Relaxed structures: Au3Ag2Zn2

Films of Au3Ag2Zn2 with (001) faces were cut to different thicknesses. Each has the bulk's composition, and bare surfaces. Indices refer to the conventional cell of the ordered crystal (C2/m). The in-plane lattice was held at the bulk's, and all atoms relaxed.

The (001) surface of Au3Ag2Zn2 (C2/m), 6.3 Å film, relaxed in r2SCAN:
7
Lattice="4.8877 -0.0299 0 -1.687 3.7239 0 0 0 18.4349" pbc="T T F"
Au 0.983 2.69 6.664
Ag 3.475 1.574 7.33
Zn 1.064 0.482 8.036
Au 2.122 3.206 9.217
Zn -0.02 2.235 10.399
Ag 2.457 1.113 11.105
Au 0.06 0.027 11.771

The (001) surface of Au3Ag2Zn2 (C2/m), 6.3 Å film, relaxed in PBEsol:
7
Lattice="4.8395 -0.0288 0 -1.6697 3.6858 0 0 0 18.4349" pbc="T T F"
Au 1.12 2.728 6.67
Ag 3.6 1.631 7.428
Zn 1.2 0.543 8.165
Au 2.102 3.173 9.217
Zn -0.166 2.146 10.27
Ag 2.274 1.03 11.007
Au 3.084 3.618 11.765

The (001) surface of Au3Ag2Zn2 (C2/m), 12.6 Å film, relaxed in r2SCAN:
14
Lattice="4.8877 -0.0299 0 -1.687 3.7239 0 0 0 24.7214" pbc="T T F"
Au 1.225 2.799 6.684
Ag 3.686 1.67 7.292
Zn 1.286 0.583 8.005
Au 2.404 3.333 9.276
Zn -0.256 2.128 10.064
Ag 2.083 0.944 10.801
Au 2.806 3.515 12.058
Au 0.36 2.407 12.663
Ag 2.77 1.255 13.921
Zn 0.221 0.1 14.658
Au 0.763 2.59 15.446
Zn 3.567 1.616 16.716
Ag 1.167 0.529 17.429
Au 1.941 3.123 18.038

The (001) surface of Au3Ag2Zn2 (C2/m), 12.6 Å film, relaxed in PBEsol:
14
Lattice="4.8395 -0.0288 0 -1.6697 3.6858 0 0 0 24.7214" pbc="T T F"
Au 1.229 2.778 6.71
Ag 3.677 1.666 7.363
Zn 1.293 0.586 8.112
Au 2.29 3.259 9.272
Zn -0.305 2.083 10.117
Ag 2.039 0.924 10.843
Au 2.779 3.48 12.009
Au 0.357 2.383 12.712
Ag 2.767 1.254 13.878
Zn 0.271 0.123 14.604
Au 0.846 2.604 15.45
Zn 3.513 1.591 16.609
Ag 1.128 0.511 17.359
Au 1.907 3.085 18.012

The (001) surface of Au3Ag2Zn2 (C2/m), 18.9 Å film, relaxed in r2SCAN:
21
Lattice="4.8877 -0.0299 0 -1.687 3.7239 0 0 0 31.008" pbc="T T F"
Au 1.232 2.802 6.68
Ag 3.701 1.677 7.284
Zn 1.296 0.587 8.018
Au 2.387 3.325 9.227
Zn -0.33 2.095 10.159
Ag 2.047 0.927 10.755
Au 2.817 3.52 11.976
Au 0.371 2.412 12.75
Ag 2.804 1.27 13.783
Zn 0.338 0.153 14.559
Au 1.044 2.717 15.504
Zn 3.437 1.557 16.449
Ag 0.971 0.44 17.225
Au 1.717 3.022 18.258
Au -0.729 1.914 19.031
Ag 1.727 0.783 20.253
Zn 2.418 3.339 20.849
Au -0.299 2.108 21.781
Zn 2.479 1.123 22.99
Ag 0.074 0.033 23.724
Au 0.856 2.632 24.328

The (001) surface of Au3Ag2Zn2 (C2/m), 18.9 Å film, relaxed in PBEsol:
21
Lattice="4.8395 -0.0288 0 -1.6697 3.6858 0 0 0 31.008" pbc="T T F"
Au 1.249 2.787 6.719
Ag 3.701 1.677 7.381
Zn 1.307 0.592 8.125
Au 2.298 3.262 9.26
Zn -0.316 2.078 10.173
Ag 2.04 0.924 10.826
Au 2.801 3.49 11.979
Au 0.377 2.392 12.772
Ag 2.786 1.262 13.792
Zn 0.342 0.155 14.559
Au 1.034 2.69 15.504
Zn 3.396 1.538 16.449
Ag 0.952 0.431 17.216
Au 1.691 2.987 18.236
Au -0.733 1.889 19.029
Ag 1.698 0.769 20.182
Zn 2.384 3.301 20.835
Au -0.23 2.117 21.748
Zn 2.431 1.101 22.883
Ag 0.037 0.017 23.627
Au 0.819 2.592 24.289
